Relaxed structures: InGaAsBi

One point defect at a time was put into strained InGaAsBi: Bi vacancy; In-on-Bi antisite. The perfect cell has 32 atoms. Its lattice was held, and the atoms relaxed.

InGaAsBi (Pmm2), under +2.4% of biaxial strain in the (100) plane ({100} on the underlying tetragonal axes), relaxed in PBE (GPAW):
{"group": "Pmm2", "cell": {"a": 4.308, "b": 4.581, "c": 6.536}, "sites": [["As", "1b", 0, 0.5, 0.7381], ["Bi", "1c", 0.5, 0, 0.273], ["Ga", "1d", 0.5, 0.5, 0.519], ["In", "1a", 0, 0, 0.9699]]}

A neutral Bi vacancy in InGaAsBi (Pmm2), under +2.4% of biaxial strain in the (100) plane ({100} on the underlying tetragonal axes), 32-atom cell, relaxed in PBE (GPAW):
{"group": "Fmm2", "cell": {"a": 17.231, "b": 18.324, "c": 13.072}, "sites": [["As", "16e", 0.1247, 0.1227, 0.7605], ["As", "16e", 0.128, 0.1248, 0.2512], ["Bi", "4a", 0, 0, 0.9873], ["Bi", "8b", 0.25, 0.25, 0.4868], ["Bi", "8c", 0, 0.2478, 0.4965], ["Bi", "8d", 0.2278, 0, 0.4987], ["Ga", "8c", 0, 0.1286, 0.868], ["Ga", "8c", 0, 0.1454, 0.3405], ["Ga", "16e", 0.2492, 0.1215, 0.3698], ["In", "8d", 0.087, 0, 0.6417], ["In", "8d", 0.1316, 0, 0.1306], ["In", "16e", 0.1293, 0.2451, 0.6433]]}

A neutral In-on-Bi antisite in InGaAsBi (Pmm2), under +2.4% of biaxial strain in the (100) plane ({100} on the underlying tetragonal axes), 32-atom cell, relaxed in PBE (GPAW):
{"group": "Fmm2", "cell": {"a": 17.231, "b": 18.324, "c": 13.072}, "sites": [["As", "16e", 0.1241, 0.1257, 0.7613], ["As", "16e", 0.1256, 0.1262, 0.2511], ["Bi", "4a", 0, 0, 0.9907], ["Bi", "8b", 0.25, 0.25, 0.4865], ["Bi", "8c", 0, 0.2459, 0.488], ["Bi", "8d", 0.2326, 0, 0.4904], ["Ga", "8c", 0, 0.1218, 0.3611], ["Ga", "8c", 0, 0.1273, 0.8724], ["Ga", "16e", 0.2471, 0.1243, 0.3648], ["In", "4a", 0, 0, 0.4706], ["In", "8d", 0.1044, 0, 0.6518], ["In", "8d", 0.1323, 0, 0.1359], ["In", "16e", 0.1254, 0.2481, 0.6394]]}
